Tetragonal BaPdAlSi2 from first principles

This crystal was built from BaPdGeSi2 (I4mm) by replacing Ge by Al.

How was it computed?
r2SCAN: meta-GGA DFT (our DFT code), gave the structure
PBEsol: plane-wave DFT (our DFT code), relaxed for itself

Computing times, on virtual CPUs of a shared AMD EPYC server
Method | k-points | One run
r2SCAN (our DFT code) | 9×9×9 | 52 s on 1 CPU
PBEsol (our DFT code) | 9×9×9 | 35 s on 1 CPU
LAK (VASP) | 9×9×9 | not given
mBEEF (VASP) | 9×9×9 | not given
HSE06 (our DFT code) | 7×7×7 | 62 s on 2 CPUs
One run is the wall time to compute the 5-atom cell from scratch, at fixed geometry with those k-points, plus any analysis of its bands, orbitals and charges, which differs between methods.

The plasma energy is the unscreened one, from the bands' slopes on the Fermi surface, which was sampled on a fine grid of its own, and not on the k-mesh. It is not the plasmon's energy, which is shifted by transitions between bands. Among metals that have been measured, Drude fits to optical data mostly come within 10% of such values for simple and noble metals. They are up to about 40% lower for transition metals and their compounds, and lower still for strongly correlated ones. The mean over directions is a root mean square. The resistivity is only the part that phonons cause in a perfect, ordered crystal, by the Boltzmann equation with harmonic phonons and no thermal expansion. In tests, half of 74 compounds measured 1.1 to 2 times r2SCAN's value, or 1.2 to 2.1 times PBEsol's, in part from their defects. A quarter measured more, carbides often several times as much, and a few about a third less than was computed. The mean over directions is the inverse of the mean conductivity, and is near a polycrystal's value.

What does the calculation predict?
Property | r2SCAN | PBEsol
Formation energy (eV/atom) | −0.485 | −0.542
Volume per atom (Å³) | 20.81 | 20.13
Resistivity from phonons at 300 K (mean over directions), in μΩ cm | n/a | 29.0
Drude plasma energy (mean over directions), in eV | 4.48 | 4.46

It has no band gap in r2SCAN. It has none in HSE06 either. LAK in the program VASP disagrees on the formation energy, giving −0.340 eV/atom.

What is known of its stability?
At 0 K, r2SCAN finds an imaginary vibration in a supercell of 1080 atoms, which may only come from too few k-points, though PBEsol finds no imaginary vibration in a supercell of 135 atoms.

Where are the atoms?
The crystal is tetragonal (I4mm). Its primitive cell in extended XYZ format, in Å:
5
Lattice="-4.4672 0 0 0 4.4672 0 2.2336 -2.2336 -5.2134" pbc="T T T"
Si -2.234 0 -2.63
Si 0 2.234 -2.63
Al 0 0 -4.075
Pd -2.234 2.234 -1.563
Ba 0 0 -0.032